Crystal record: Mn2Ge2O7 (C2/m)

The starting structure is that of In2Si2O7 (C2/m), with In replaced by Mn, and Si replaced by Ge.

Method
VASP relaxed the atoms and the lattice in PBE+U, with PBE PAW potentials (O, Mn_pv, Ge_d), a 520 eV cutoff, Gaussian smearing of 0.05 eV, U = 3.9 eV on Mn d and 5×5×5 k-points along the computed cell's own vectors. r2SCAN was run once at that geometry, with no U, from the same starting spins. The spins are collinear and spin–orbit coupling is left out, so no moment has an orbital part. An atom's moment is the part within a sphere round it, so the atoms' moments needn't add up to the cell's. In a test, such moments on V to Ni lay typically 0.2 to 0.4 μB from measured ordered moments. In a test, a search of spin orders like the one below ended with antiparallel spins for three in four known antiferromagnets, and with parallel ones for seven in eight ferromagnets.

Computing times, on virtual CPUs of a shared Intel Xeon server
Method | k-points | Work | Runs | Total CPU time
PBE+U (VASP) | 5×5×5 | 1 cell of 11 atoms, relaxed | 8 | 3.1 h
r2SCAN (VASP) | 5×5×5 | 1 cell of 11 atoms, fixed geometry | 1 | 17 min
A total includes any relaxation, mostly from another method's geometry, and further runs for band edges, spin states, other properties or references, whose cells and meshes can differ.

A machine-learned potential finds that the relaxed structure, once disturbed, distorts and gains about 31 meV per atom or more. The PBE+U formation energy is against the pure elements, each relaxed by the same method but with no U on Mn. It includes the fitted corrections of Wang et al. (2021) that the Materials Project uses: −0.687 eV for each O and −1.668 eV for each Mn. In a test on known compounds, such values lay typically 0.05 eV per atom from measured enthalpies, and over 0.18 in one case of ten. It doesn't show whether the crystal is stable against other compounds.

Structure
The crystal is monoclinic, C2/m (No. 12), with a = 6.987 Å, b = 8.368 Å, c = 5.073 Å, β = 110.3°. These and the sites are of the conventional cell, and the computed one has 11 atoms.

Element | Site | Position | Spin moment in PBE+U (μB) | Spin moment in r2SCAN (μB)
O | 8j | 0.2151, 0.1733, 0.2048 | −0.02 | 0.02
O | 2c | 0, 0, 1/2 | 0.01 | 0.01
O | 4i | 0.5850, 0, 0.2640 | −0.05 | −0.01
Mn | 4g | 0, 0.3145, 0 | 3.92 | 3.79
Ge | 4i | 0.2113, 0, 0.3998 | 0.03 | 0.04

Results
Property | Method and value
Net spin moment of the 11-atom cell | PBE+U gives 8.00 μB, r2SCAN gives 8.00 μB
Formation energy | PBE+U gives −1.990 eV/atom
Volume | PBE+U gives 12.64 Å³ per atom

In PBE+U the state given has parallel spins, and a gap at the computed k-points. Its spins started with sizes of 5 μB on Mn. The crystal was first relaxed from a start with parallel spins, and two other patterns of signs were then tried at that geometry. The first state is the one given. The nearest other had antiparallel spins that cancel, and lay 2 meV per atom of Mn above it. So small a difference leaves the true order open. The relaxation kept the symmetry of the atoms and their starting spins. Any distortions of under 0.02 Å were then averaged out.